Computed properties of TaTi3C4 (Cmmm)

TaTi3C4 was derived from NbTi3C4 (Cmmm) by replacing Nb by Ta.

Structure relaxed by r2SCAN in our DFT code. Relaxed separately: PBEsol (our DFT code) and the machine-learned potential PET-OMat-S.

Computing times, on virtual CPUs of a shared AMD EPYC server
Method | k-points | One run
r2SCAN (our DFT code) | 8×8×12 | 49 s on 1 CPU
PBEsol (our DFT code) | 8×8×12 | 39 s on 1 CPU
SCAN+rVV10 (VASP) | 8×8×12 | not given
LAK (VASP) | 8×8×12 | not given
HSE06 (our DFT code) | 7×7×10 | 59 s on 4 CPUs
HISS (our DFT code) | 7×7×10 | 48 s on 4 CPUs
PET-OMat-S | n/a | 1 s on 1 CPU
One run is the wall time to compute the 8-atom cell from scratch, at fixed geometry with those k-points, plus any analysis of its bands, orbitals and charges, which differs between methods.

The formation energy's elemental references include diamond-cubic C. The resistivity is only the part that phonons cause in a perfect, ordered crystal, by the Boltzmann equation with harmonic phonons and no thermal expansion. In tests, half of 74 compounds measured 1.1 to 2 times r2SCAN's value, or 1.2 to 2.1 times PBEsol's, in part from their defects. A quarter measured more, carbides often several times as much, and a few about a third less than was computed. Spin-orbit coupling is left out, and can matter with Ta: in tests with Ta, W, Re, Ir and Pt, leaving it out put the resistivity 4 to 36% low. The mean over directions is the inverse of the mean conductivity, and is near a polycrystal's value.

The crystal is orthorhombic (Cmmm). Its primitive cell in extended XYZ format, in Å:
8
Lattice="3.0841 -4.364 0 3.0841 4.364 0 0 0 3.0898" pbc="T T T"
C 1.528 0 1.545
C 4.64 0 1.545
C 3.084 -2.19 0
C 3.084 2.19 0
Ti 0 0 0
Ti 1.542 2.182 1.545
Ti 1.542 -2.182 1.545
Ta 3.084 0 0

Method | Formation energy (eV/atom) | Volume per atom (Å³) | Resistivity from phonons at 300 K (mean over directions), in μΩ cm | Bulk modulus (GPa)
r2SCAN | −1.024 | 10.40 | 13.8 | n/a
PBEsol | −0.916 | 10.18 | 13.7 | 286
PET-OMat-S | −0.868 | 10.47 | n/a | 265

It has no band gap in r2SCAN, and the states at the Fermi level are mainly Ti d and C p. It has none in HSE06 or HISS either. The tight-binding model GFN1-xTB disagrees on the volume per atom, giving 9.23 Å³.

At 0 K, r2SCAN finds no imaginary vibration in a supercell of 128 atoms.